ScAl3O6 (R32)

ScAl3O6 was modelled from ScAl3O6 (R3; itself made from Al2O3 by substitution) by rearranging the Al and Sc atoms into a pattern of space group R32.

PBEsol: plane-wave DFT (VASP), gave the structure
SevenNet-0: machine-learned potential, relaxed for itself
r2SCAN: meta-GGA DFT (VASP), at the PBEsol geometry

Computing times, on virtual CPUs of a shared server
Method | k-points | One run
PBEsol (VASP) | 5×5×5 | 3.8 min on 1 CPU
r2SCAN (VASP) | 5×5×5 | 6.2 min on 2 CPUs
SevenNet-0 | n/a | under 1 s on 1 CPU
One run is the wall time to compute the 20-atom cell from scratch, at fixed geometry with those k-points, plus any analysis of its bands, orbitals and charges, which differs between methods.

In PBEsol, the conduction edge lies off the points of symmetry and was only roughly located, which at times puts the electron mass 10% or more off.

Property | Method and value
Band gap (eV) | PBEsol gives 4.65, r2SCAN gives 5.33
Formation energy (eV/atom) | PBEsol gives −3.194, SevenNet-0 gives −3.108
Volume per atom (Å³) | PBEsol gives 9.34, SevenNet-0 gives 9.55
Bulk modulus (GPa) | SevenNet-0 gives 214
Harmonic-mean electron mass (m_e) | PBEsol gives 2.314
Harmonic-mean hole mass (m_e) | PBEsol gives 1.17

In PBEsol the gap is indirect; the valence edge is mainly O p; the conduction edge is mainly Sc d.

At 0 K, SevenNet-0 finds no imaginary vibration in a supercell of 80 atoms. In PBEsol another ordering, of space group R3, lies 33 meV/atom lower.

Trigonal, R32 (No. 155, hexagonal axes), with a = 4.922 Å, c = 26.715 Å
O 9e (0, 0.2812, 1/2), 9d (0, 0.3050, 0), 18f (0.6641, 0.0152, 0.0798)
Al 6c (0, 0, 0.0493), 6c (0, 0, 0.4465), 6c (0, 0, 0.3032)
Sc 6c (0, 0, 0.1990)

Sc has 6 O at 1.98 to 2.13 Å; Al has 6 O at 1.88 to 2.05 Å.